Computed properties of MoWPt10 (C2/m)

MoWPt10 was derived from WPt5 (Cmmm) by replacing 50% of the W by Mo in an ordered pattern.

Method
Our DFT code relaxed the cell in r2SCAN, with our DFT code's soft PAW datasets, plane waves to 500 eV, Gaussian smearing of 0.1 eV. A copy was also relaxed with the hybrid HSE06 (our DFT code) and PBEsol (our DFT code).

Computing times, on virtual CPUs of a shared AMD EPYC server
Method | k-points | One run
r2SCAN (our DFT code) | 6×6×6 | 2 min on 1 CPU
PBEsol (our DFT code) | 6×6×6 | 91 s on 1 CPU
TPSS (VASP) | 6×6×6 | not given
HSE06 (our DFT code) | 6×6×6 | 1.7 min on 8 CPUs
PBEsol+DMFT (w2dynamics) | 6×6×6 | not given
One run is the wall time to compute the 12-atom cell from scratch, at fixed geometry with those k-points, plus any analysis of its bands, orbitals and charges, which differs between methods. DMFT's k-points and times are for primitive cells, which can have fewer atoms, and one run covers its bands and all the iterations of its loop.

HSE06 tends to make a metal's bands too wide and its moments too large, so a GGA is often nearer to measurement. The density of states is a broadened average over interpolated bands, and can be 20% or more from the value at the Fermi level itself.

Structure
Monoclinic, C2/m (No. 12), with a = 7.835 Å, b = 7.939 Å, c = 6.216 Å, β = 108.4°
Mo 2a (0, 0, 0)
W 2b (0, 1/2, 0)
Pt 4e (1/4, 1/4, 0), 4i (0.171, 0, 0.683), 4i (0.330, 0, 0.316), 8j (0.082, 0.250, 0.326)

Properties
Formation energy (eV/atom): r2SCAN gives −0.207, HSE06 gives −0.243, PBEsol gives −0.218
Volume per atom (Å³): r2SCAN gives 15.29, HSE06 gives 15.13, PBEsol gives 15.04
Bulk modulus (GPa): PBEsol gives 291
Density of states within 0.4 eV of E_F (states/eV per atom): r2SCAN gives 0.93, HSE06 gives 0.69, PBEsol gives 0.97
Shear modulus (GPa): PBEsol gives 104
Debye temperature from elasticity (K): PBEsol gives 304

It has no band gap in r2SCAN, and the states at the Fermi level are mainly Pt d. It has none in HSE06 either. The force field EAM disagrees on the shear modulus, giving 47 GPa. VdW-DF2 in the program VASP disagrees on the volume per atom, giving 17.18 Å³. Dynamical mean-field theory (PBEsol+DMFT in w2dynamics; U = 3.2 eV and J = 0.53 eV on Mo d) describes the paramagnet at 600 K. Such results depend on U and J. The paramagnet is a Fermi liquid. It has a mass enhancement of 1.0 and no large unscreened d moment.

Stability
At 0 K, r2SCAN finds no imaginary vibration at the zone centre.